Trigonal Ru2CuAl6 from first principles

This crystal was modelled from Pt2CuAl6 (P-3m1; itself made from PtAl2 by substitution) by replacing Pt by Ru.

How was it computed?
r2SCAN: meta-GGA DFT, gave the structure
PBEsol: plane-wave DFT, relaxed for itself

Computing times, on virtual CPUs of a shared Intel Xeon server
Method | k-points | One run
r2SCAN | 9×9×3 | 40 s on 1 CPU
PBEsol | 9×9×3 | 38 s on 1 CPU
r2SCAN+SOC | 9×9×3 | 84 s on 1 CPU
HSE06 | 9×9×3 | 72 s on 4 CPUs
One run is the wall time to compute the 9-atom cell from scratch, at fixed geometry with those k-points, plus any analysis of its bands, orbitals and charges, which differs between methods.

The resistivity is only the part that phonons cause in a perfect, ordered crystal, by the Boltzmann equation with harmonic phonons and no thermal expansion. In tests, half of 74 compounds measured 1.1 to 2 times r2SCAN's value, or 1.2 to 2.1 times PBEsol's, in part from their defects. A quarter measured more, carbides often several times as much, and a few about a third less than was computed. The mean over directions is the inverse of the mean conductivity, and is near a polycrystal's value.

What does the calculation predict?
Property | Method and value
Formation energy (eV/atom) | r2SCAN gives −0.308, PBEsol gives −0.252
Volume per atom (Å³) | r2SCAN gives 16.32, PBEsol gives 16.24
Resistivity from phonons at 300 K (mean over directions), in μΩ cm | PBEsol gives 23.99
Bulk modulus (GPa) | PBEsol gives 118

It has no band gap in r2SCAN, and the states at the Fermi level are mainly Al p and Ru d. It has none in HSE06 either.

What is known of its stability?
At 0 K, r2SCAN finds an imaginary vibration in a supercell of 288 atoms, which may only come from too few k-points, though PBEsol finds no imaginary vibration in a supercell of 288 atoms.

Where are the atoms?
The crystal is trigonal (P-3m1). Its primitive cell in JSON:
{"lattice_angstrom": [[4.0971, 0.0, 0.0], [-2.0485, 3.5482, 0.0], [0.0, 0.0, 10.1013]], "species": ["Al", "Al", "Al", "Al", "Al", "Al", "Cu", "Ru", "Ru"], "fractional": [[0.3333, 0.6667, 0.5858], [0.6667, 0.3333, 0.4142], [0.0, 0.0, 0.2499], [0.3333, 0.6667, 0.0844], [0.6667, 0.3333, 0.9156], [0.0, 0.0, 0.7501], [0.0, 0.0, 0.0], [0.6667, 0.3333, 0.6656], [0.3333, 0.6667, 0.3344]]}